Relaxed structures: Sn2GeSi

One point defect at a time was put into Sn2GeSi: Sn vacancy (next to 1 Ge and 3 Si); Ge interstitial. The perfect cell has 32 atoms. Its lattice was held, and the atoms relaxed.

Sn2GeSi (P3m1), relaxed in LDA (VASP):
{"group": "P3m1", "cell": {"a": 4.214, "c": 14.032}, "sites": [["Ge", "1a", 0, 0, 0.9063], ["Ge", "1b", "1/3", "2/3", 0.3269], ["Si", "1b", "1/3", "2/3", 0.1556], ["Si", "1c", "2/3", "1/3", 0.8594], ["Sn", "1a", 0, 0, 0.094], ["Sn", "1a", 0, 0, 0.3925], ["Sn", "1a", 0, 0, 0.5901], ["Sn", "1c", "2/3", "1/3", 0.6752]]}

A neutral Sn vacancy (next to 1 Ge and 3 Si) in Sn2GeSi (P3m1), 32-atom cell, relaxed in LDA (VASP):
{"group": "P3m1", "cell": {"a": 8.428, "c": 14.032}, "sites": [["Ge", "1a", 0, 0, 0.9406], ["Ge", "1c", "2/3", "1/3", 0.3211], ["Ge", "3d", 0.1651, 0.3303, 0.3139], ["Ge", "3d", 0.5012, 0.0024, 0.9108], ["Si", "1b", "1/3", "2/3", 0.8639], ["Si", "1c", "2/3", "1/3", 0.1486], ["Si", "3d", 0.1429, 0.2858, 0.1414], ["Si", "3d", 0.3281, 0.164, 0.8705], ["Sn", "1a", 0, 0, 0.3894], ["Sn", "1a", 0, 0, 0.5885], ["Sn", "1b", "1/3", "2/3", 0.6778], ["Sn", "3d", 0.0021, 0.501, 0.3854], ["Sn", "3d", 0.0107, 0.5053, 0.0996], ["Sn", "3d", 0.3311, 0.1655, 0.6833], ["Sn", "3d", 0.5017, 0.0034, 0.5872]]}

A neutral Ge interstitial in Sn2GeSi (P3m1), 32-atom cell, relaxed in LDA (VASP):
{"group": "P3m1", "cell": {"a": 8.428, "c": 14.032}, "sites": [["Ge", "1a", 0, 0, 0.3255], ["Ge", "1a", 0, 0, 0.7931], ["Ge", "1b", "1/3", "2/3", 0.9093], ["Ge", "3d", 0.3394, 0.1697, 0.9043], ["Ge", "3d", 0.5024, 0.0047, 0.3252], ["Si", "1a", 0, 0, 0.1544], ["Si", "1c", "2/3", "1/3", 0.8597], ["Si", "3d", 0.1684, 0.3368, 0.8609], ["Si", "3d", 0.501, 0.0019, 0.1544], ["Sn", "1b", "1/3", "2/3", 0.0964], ["Sn", "1b", "1/3", "2/3", 0.3829], ["Sn", "1b", "1/3", "2/3", 0.5797], ["Sn", "1c", "2/3", "1/3", 0.6766], ["Sn", "3d", 0.1708, 0.3417, 0.6755], ["Sn", "3d", 0.332, 0.166, 0.3929], ["Sn", "3d", 0.3326, 0.1663, 0.0924], ["Sn", "3d", 0.3332, 0.1666, 0.5911]]}
